Relaxed structures: Ta3Ge2Si4

Films of Ta3Ge2Si4 with (001) faces were cut to different thicknesses. Each has the bulk's composition, and bare surfaces. Indices refer to the conventional cell of the ordered crystal (C2). On the hexagonal axes of the simpler crystal in which Si and Ge aren't told apart, (001) is of the type {0001}. The in-plane lattice was held at the bulk's, and all atoms relaxed.

The (001) surface of Ta3Ge2Si4 (C2), 6.7 Å film, relaxed in PBE (VASP):
9
Lattice="4.874 0 0 -2.4364 4.2213 0 0 0 17.4618" pbc="T T F"
Ge 0.015 1.516 6.303
Si 2.502 2.897 6.527
Ta 2.423 0.144 6.64
Si 3.774 0.642 8.731
Ta 1.332 2.052 8.731
Si -1.248 3.542 8.731
Ta 3.53 2.06 10.822
Si 1.184 0.616 10.935
Ge 1.138 3.46 11.159

The (001) surface of Ta3Ge2Si4 (C2), 13.3 Å film, relaxed in PBE (VASP):
18
Lattice="4.874 0 0 -2.4364 4.2213 0 0 0 24.1262" pbc="T T F"
Ge 0.029 1.521 6.228
Si 2.496 2.806 6.496
Ta 2.446 0.067 6.626
Si 3.764 0.705 8.68
Ta 1.249 2.094 8.736
Si -1.28 3.566 8.699
Si 1.189 0.663 10.922
Ta 3.627 2.122 10.931
Ge 1.233 3.561 10.941
Ta 2.423 0.039 13.196
Ge -0.019 1.393 13.185
Si 2.468 2.879 13.204
Si 3.72 0.628 15.446
Ta 1.259 2.112 15.39
Si -1.28 3.567 15.427
Ta 3.614 2.089 17.5
Si 1.266 0.676 17.63
Ge 1.146 3.455 17.898

The (001) surface of Ta3Ge2Si4 (C2), 20.0 Å film, relaxed in PBE (VASP):
27
Lattice="4.874 0 0 -2.4364 4.2213 0 0 0 30.7907" pbc="T T F"
Ge 0.046 1.523 6.216
Si 2.492 2.807 6.491
Ta 2.448 0.063 6.626
Si 3.77 0.708 8.672
Ta 1.248 2.094 8.735
Si -1.282 3.562 8.691
Si 1.2 0.655 10.91
Ta 3.632 2.126 10.929
Ge 1.236 3.566 10.931
Ta 2.427 0.027 13.198
Ge 0.001 1.384 13.156
Si 2.458 2.881 13.192
Si 3.707 0.693 15.395
Ta 1.234 2.121 15.395
Si -1.276 3.571 15.395
Si 1.188 0.682 17.599
Ta -1.23 2.134 17.592
Ge 1.256 3.558 17.635
Ta 2.429 0.042 19.862
Ge -0.016 1.397 19.859
Si 2.487 2.883 19.881
Si 3.726 0.631 22.119
Ta 1.265 2.123 22.055
Si -1.271 3.58 22.099
Ta 3.623 2.098 24.165
Si 1.269 0.689 24.3
Ge 1.158 3.449 24.574
